TiPt3S3Se5 (Pm)

This crystal was built from ZrPt3S3Se5 (Pm; itself made from PtSe2 by substitution) by replacing Zr by Ti.

How was it computed?
r2SCAN+D3(BJ): meta-GGA DFT (our DFT code), gave the structure
HSE06+D3(BJ): hybrid DFT (our DFT code), relaxed for itself

Computing times, on virtual CPUs of a shared AMD EPYC server
Method | k-points | One run
r2SCAN+D3(BJ) (our DFT code) | 5×9×3 | 2.1 min on 1 CPU
r2SCAN+rVV10 (VASP) | 5×9×3 | not given
HSE06+D3(BJ) (our DFT code) | 3×5×2 | 84 s on 2 CPUs
PBEsol+DMFT (w2dynamics) | 10×6×4 | not given
One run is the wall time to compute the 12-atom cell from scratch, at fixed geometry with those k-points, plus any analysis of its bands, orbitals and charges, which differs between methods. Semilocal runs correct the energies, forces and stresses of HSE06+D3(BJ) (our DFT code) for a coarse k-mesh, and a single run's time leaves them out. DMFT's k-points and times are for primitive cells, which can have fewer atoms, and one run covers its bands and all the iterations of its loop.

Spin-orbit coupling is left out of the properties listed below, though the crystal holds Pt. The formation energy's elemental references include the S8 molecule. HSE06+D3(BJ) (our DFT code): In tests on layered crystals, this functional made a layer's own lattice about 1% too small, and put the layers about 3% too close. The HSE06+D3(BJ) k-mesh is coarse, which can put its gap about 0.05 eV off.

Where are the atoms?
data_TiPt3S3Se5
_symmetry_space_group_name_H-M 'Pm'
_symmetry_Int_Tables_number 6
_cell_length_a 6.18
_cell_length_b 3.608
_cell_length_c 11.238
_cell_angle_alpha 90
_cell_angle_beta 90.88
_cell_angle_gamma 90
loop_
_atom_site_label
_atom_site_fract_x
_atom_site_fract_y
_atom_site_fract_z
S1 0.8314 0.5 0.3684
S2 0.3328 0 0.8897
S3 0.3182 0 0.3885
Se1 0.6572 0 0.6341
Se2 0.8401 0.5 0.8785
Se3 0.6718 0 0.1175
Se4 0.1541 0.5 0.6147
Se5 0.1757 0.5 0.1251
Ti1 0.5287 0.5 0.4895
Pt1 0.0089 0 0.0015
Pt2 0.98 0 0.4947
Pt3 0.5013 0.5 0.9979

What is known of its stability?
At 0 K, r2SCAN+D3(BJ) finds no imaginary vibration at the zone centre, though rVV10 in our DFT code finds it unstable, with imaginary vibration at the zone centre (down to 28i cm⁻¹).

What does the calculation predict?
Property | Method and value
Band gap (eV) | r2SCAN+D3(BJ) gives 0.26, HSE06+D3(BJ) gives 0.22
Formation energy (eV/atom) | r2SCAN+D3(BJ) gives −0.666, HSE06+D3(BJ) gives −0.669
Volume per atom (Å³) | r2SCAN+D3(BJ) gives 20.88, HSE06+D3(BJ) gives 19.35

Dynamical mean-field theory (PBEsol+DMFT in w2dynamics; U = 3.7 eV and J = 0.57 eV on Ti d; a static U of 3 eV on S p and 3 eV on Se p) describes the paramagnet at 600 K. Such results depend on U and J, and a gap is typically 0.6 eV off. The paramagnet is an insulator, whose states are 4% Ti d just below the gap and 58% just above. It has a gap of about 0.3 eV and no large unscreened d moment.